Relaxed structures: Mo4SeTe7

In Mo4SeTe7, every Mo atom was replaced by W or Re. Each began in the structure of Mo4SeTe7, and the atoms and the lattice relaxed within its symmetry.

Mo4SeTe7 (P3m1), relaxed in LDA (SIESTA):
{"group": "P3m1", "cell": {"a": 3.475, "c": 27.404}, "sites": [["Mo", "1b", "1/3", "2/3", 0.1293], ["Mo", "1b", "1/3", "2/3", 0.6229], ["Mo", "1c", "2/3", "1/3", 0.3688], ["Mo", "1c", "2/3", "1/3", 0.8761], ["Se", "1b", "1/3", "2/3", 0.3105], ["Te", "1b", "1/3", "2/3", 0.4358], ["Te", "1b", "1/3", "2/3", 0.8095], ["Te", "1b", "1/3", "2/3", 0.9428], ["Te", "1c", "2/3", "1/3", 0.0627], ["Te", "1c", "2/3", "1/3", 0.1959], ["Te", "1c", "2/3", "1/3", 0.5563], ["Te", "1c", "2/3", "1/3", 0.6896]]}

W4SeTe7 (P3m1), relaxed in LDA (SIESTA):
{"group": "P3m1", "cell": {"a": 3.471, "c": 27.332}, "sites": [["Se", "1b", "1/3", "2/3", 0.3105], ["Te", "1b", "1/3", "2/3", 0.4367], ["Te", "1b", "1/3", "2/3", 0.8089], ["Te", "1b", "1/3", "2/3", 0.9431], ["Te", "1c", "2/3", "1/3", 0.0619], ["Te", "1c", "2/3", "1/3", 0.1961], ["Te", "1c", "2/3", "1/3", 0.5558], ["Te", "1c", "2/3", "1/3", 0.69], ["W", "1b", "1/3", "2/3", 0.1289], ["W", "1b", "1/3", "2/3", 0.6229], ["W", "1c", "2/3", "1/3", 0.3693], ["W", "1c", "2/3", "1/3", 0.8759]]}

Re4SeTe7 (P3m1), unstable to distortion according to a learned potential, relaxed in rev-vdW-DF2 (VASP):
{"group": "P3m1", "cell": {"a": 3.64, "c": 26.452}, "sites": [["Re", "1b", "1/3", "2/3", 0.1294], ["Re", "1b", "1/3", "2/3", 0.6228], ["Re", "1c", "2/3", "1/3", 0.3685], ["Re", "1c", "2/3", "1/3", 0.8761], ["Se", "1b", "1/3", "2/3", 0.3133], ["Te", "1b", "1/3", "2/3", 0.433], ["Te", "1b", "1/3", "2/3", 0.8123], ["Te", "1b", "1/3", "2/3", 0.94], ["Te", "1c", "2/3", "1/3", 0.0655], ["Te", "1c", "2/3", "1/3", 0.1934], ["Te", "1c", "2/3", "1/3", 0.559], ["Te", "1c", "2/3", "1/3", 0.6867]]}

Re4SeTe7 (P3m1), unstable to distortion according to a learned potential, relaxed in LDA (SIESTA):
{"group": "P3m1", "cell": {"a": 3.581, "c": 25.95}, "sites": [["Re", "1b", "1/3", "2/3", 0.1292], ["Re", "1b", "1/3", "2/3", 0.6228], ["Re", "1c", "2/3", "1/3", 0.3688], ["Re", "1c", "2/3", "1/3", 0.876], ["Se", "1b", "1/3", "2/3", 0.312], ["Te", "1b", "1/3", "2/3", 0.4354], ["Te", "1b", "1/3", "2/3", 0.81], ["Te", "1b", "1/3", "2/3", 0.9421], ["Te", "1c", "2/3", "1/3", 0.0631], ["Te", "1c", "2/3", "1/3", 0.1951], ["Te", "1c", "2/3", "1/3", 0.5568], ["Te", "1c", "2/3", "1/3", 0.6888]]}
